Relaxed structures: HfSTe

Sheets with different numbers of (0001) layers were taken from layered HfSTe, stacked as in the bulk. Indices refer to the conventional cell of the ordered crystal (P3m1). Each sheet stands free in vacuum, and its atoms and in-plane lattice relaxed.

HfSTe (P3m1), relaxed in r2SCAN+D3(BJ):
{"group": "P3m1", "cell": {"a": 3.798, "c": 31.849}, "sites": [["Hf", "1b", "1/3", "2/3", 0.011], ["Hf", "1b", "1/3", "2/3", 0.1867], ["Hf", "1b", "1/3", "2/3", 0.3867], ["Hf", "1b", "1/3", "2/3", 0.6108], ["Hf", "1b", "1/3", "2/3", 0.8109], ["S", "1a", 0, 0, 0.1463], ["S", "1a", 0, 0, 0.3463], ["S", "1c", "2/3", "1/3", 0.0513], ["S", "1c", "2/3", "1/3", 0.6513], ["S", "1c", "2/3", "1/3", 0.8513], ["Te", "1a", 0, 0, 0.5522], ["Te", "1a", 0, 0, 0.7522], ["Te", "1a", 0, 0, 0.9523], ["Te", "1c", "2/3", "1/3", 0.2453], ["Te", "1c", "2/3", "1/3", 0.4454]]}

HfSTe (P3m1), relaxed in rVV10:
{"group": "P3m1", "cell": {"a": 3.83, "c": 31.848}, "sites": [["Hf", "1b", "1/3", "2/3", 0.0115], ["Hf", "1b", "1/3", "2/3", 0.186], ["Hf", "1b", "1/3", "2/3", 0.3862], ["Hf", "1b", "1/3", "2/3", 0.6113], ["Hf", "1b", "1/3", "2/3", 0.8114], ["S", "1a", 0, 0, 0.1452], ["S", "1a", 0, 0, 0.3451], ["S", "1c", "2/3", "1/3", 0.0523], ["S", "1c", "2/3", "1/3", 0.6524], ["S", "1c", "2/3", "1/3", 0.8524], ["Te", "1a", 0, 0, 0.5513], ["Te", "1a", 0, 0, 0.7513], ["Te", "1a", 0, 0, 0.9513], ["Te", "1c", "2/3", "1/3", 0.2462], ["Te", "1c", "2/3", "1/3", 0.4462]]}

A sheet of HfSTe (P3m1), 1 layer, relaxed in r2SCAN+D3(BJ):
3
Lattice="3.8061 0 0 -1.903 3.2961 0 0 0 16.2147" pbc="T T F"
Te 0 0 6.535
Hf 0 2.197 8.406
S 1.903 1.099 9.689

A sheet of HfSTe (P3m1), 1 layer, relaxed in rVV10:
3
Lattice="3.8322 0 0 -1.9161 3.3187 0 0 0 16.2147" pbc="T T F"
Te 0 0 6.501
Hf 0 2.212 8.417
S 1.916 1.106 9.713

A sheet of HfSTe (P3m1), 2 layers, relaxed in r2SCAN+D3(BJ):
6
Lattice="3.8018 0 0 -1.9009 3.2925 0 0 0 22.3905" pbc="T T F"
Te 0 0 6.519
Hf 0 2.195 8.39
S 1.901 1.097 9.673
S 0 0 12.718
Hf 0 2.195 14
Te 1.901 1.097 15.872

A sheet of HfSTe (P3m1), 2 layers, relaxed in rVV10:
6
Lattice="3.8304 0 0 -1.9152 3.3173 0 0 0 22.3905" pbc="T T F"
Te 0 0 6.492
Hf 0 2.212 8.409
S 1.915 1.106 9.706
S 0 0 12.684
Hf 0 2.212 13.982
Te 1.915 1.106 15.898

A sheet of HfSTe (P3m1), 3 layers, relaxed in r2SCAN+D3(BJ):
9
Lattice="3.7997 0 0 -1.8999 3.2907 0 0 0 28.7611" pbc="T T F"
Te 0 0 6.513
Hf 0 2.194 8.386
S 1.9 1.097 9.668
S 0 0 12.705
Hf 0 2.194 13.989
Te 1.9 1.097 15.858
S 0 0 19.087
Hf 0 2.194 20.372
Te 1.9 1.097 22.244

A sheet of HfSTe (P3m1), 3 layers, relaxed in rVV10:
9
Lattice="3.8304 0 0 -1.9152 3.3172 0 0 0 28.7611" pbc="T T F"
Te 0 0 6.492
Hf 0 2.211 8.408
S 1.915 1.106 9.705
S 0 0 12.676
Hf 0 2.211 13.976
Te 1.915 1.106 15.889
S 0 0 19.052
Hf 0 2.211 20.355
Te 1.915 1.106 22.27
